Relaxed structures: Co7Al

One point defect at a time was put into Co7Al: Al vacancy; Al-on-Co antisite (next to 12 Co); B interstitial. The perfect cell has 32 atoms. Its lattice was held, and the atoms relaxed.

A neutral Al vacancy in Co7Al (Fm-3m), 32-atom cell, spin-polarized, relaxed in r2SCAN:
{"group": "Pm-3m", "cell": {"a": 7.086}, "sites": [["Al", "3d", 0, 0, 0.5], ["Co", "1a", 0, 0, 0], ["Co", "3c", 0, 0.5, 0.5], ["Co", "12i", 0, 0.2517, 0.2517], ["Co", "12j", 0.2572, 0.2572, 0.5]]}

A neutral Al vacancy in Co7Al (Fm-3m), 32-atom cell, spin-polarized, relaxed in PBEsol:
{"group": "Pm-3m", "cell": {"a": 6.981}, "sites": [["Al", "3d", 0, 0, 0.5], ["Co", "1a", 0, 0, 0], ["Co", "3c", 0, 0.5, 0.5], ["Co", "12i", 0, 0.2508, 0.2508], ["Co", "12j", 0.2579, 0.2579, 0.5]]}

A neutral Al-on-Co antisite (next to 12 Co) in Co7Al (Fm-3m), 32-atom cell, spin-polarized, relaxed in r2SCAN:
{"group": "Pm-3m", "cell": {"a": 7.086}, "sites": [["Al", "1a", 0, 0, 0], ["Al", "1b", 0.5, 0.5, 0.5], ["Al", "3d", 0, 0, 0.5], ["Co", "3c", 0, 0.5, 0.5], ["Co", "12i", 0, 0.2527, 0.2527], ["Co", "12j", 0.2505, 0.2505, 0.5]]}

A neutral Al-on-Co antisite (next to 12 Co) in Co7Al (Fm-3m), 32-atom cell, spin-polarized, relaxed in PBEsol:
{"group": "Pm-3m", "cell": {"a": 6.981}, "sites": [["Al", "1a", 0, 0, 0], ["Al", "1b", 0.5, 0.5, 0.5], ["Al", "3d", 0, 0, 0.5], ["Co", "3c", 0, 0.5, 0.5], ["Co", "12i", 0, 0.2543, 0.2543], ["Co", "12j", 0.2501, 0.2501, 0.5]]}

A neutral B interstitial in Co7Al (Fm-3m), 32-atom cell, spin-polarized, relaxed in r2SCAN:
{"group": "P4mm", "cell": {"a": 7.086, "c": 7.086}, "sites": [["Al", "1a", 0, 0, 0.5036], ["Al", "1b", 0.5, 0.5, 0.5189], ["Al", "2c", 0, 0.5, 0.0011], ["B", "1b", 0.5, 0.5, 0.223], ["Co", "1a", 0, 0, 0], ["Co", "1b", 0.5, 0.5, 0.9621], ["Co", "2c", 0, 0.5, 0.5026], ["Co", "4d", 0.247, 0.247, 0.5021], ["Co", "4d", 0.251, 0.251, 0.0001], ["Co", "4e", 0, 0.2468, 0.2502], ["Co", "4e", 0, 0.2492, 0.7527], ["Co", "4f", 0.2348, 0.5, 0.2553], ["Co", "4f", 0.2419, 0.5, 0.7483]]}

A neutral B interstitial in Co7Al (Fm-3m), 32-atom cell, spin-polarized, relaxed in PBEsol:
{"group": "P4mm", "cell": {"a": 6.981, "c": 6.981}, "sites": [["Al", "1a", 0, 0, 0.503], ["Al", "1b", 0.5, 0.5, 0.5194], ["Al", "2c", 0, 0.5, 0.0001], ["B", "1b", 0.5, 0.5, 0.2199], ["Co", "1a", 0, 0, 0.001], ["Co", "1b", 0.5, 0.5, 0.9583], ["Co", "2c", 0, 0.5, 0.5024], ["Co", "4d", 0.2471, 0.2471, 0.5036], ["Co", "4d", 0.25, 0.25, 0.9993], ["Co", "4e", 0, 0.2469, 0.2508], ["Co", "4e", 0, 0.2492, 0.7526], ["Co", "4f", 0.233, 0.5, 0.2555], ["Co", "4f", 0.242, 0.5, 0.7491]]}
